Relaxed structures: LiHgB2C2

In LiHgB2C2, every Li atom was replaced by Na or In. Each began in the structure of LiHgB2C2, and the atoms and the lattice relaxed within its symmetry.

LiHgB2C2 (P-3m1), unstable to distortion according to a learned potential, relaxed in rVV10:
{"group": "P-3m1", "cell": {"a": 2.777, "c": 9.74}, "sites": [["B", "2d", "1/3", "2/3", 0.1806], ["C", "2d", "1/3", "2/3", 0.8238], ["Hg", "1b", 0, 0, 0.5], ["Li", "1a", 0, 0, 0]]}

InHgB2C2 (P-3m1), held on the lattice of LiHgB2C2, relaxed in rVV10:
{"group": "P-3m1", "cell": {"a": 2.777, "c": 9.739}, "sites": [["B", "2d", "1/3", "2/3", 0.2424], ["C", "2d", "1/3", "2/3", 0.7599], ["Hg", "1b", 0, 0, 0.5], ["In", "1a", 0, 0, 0]]}
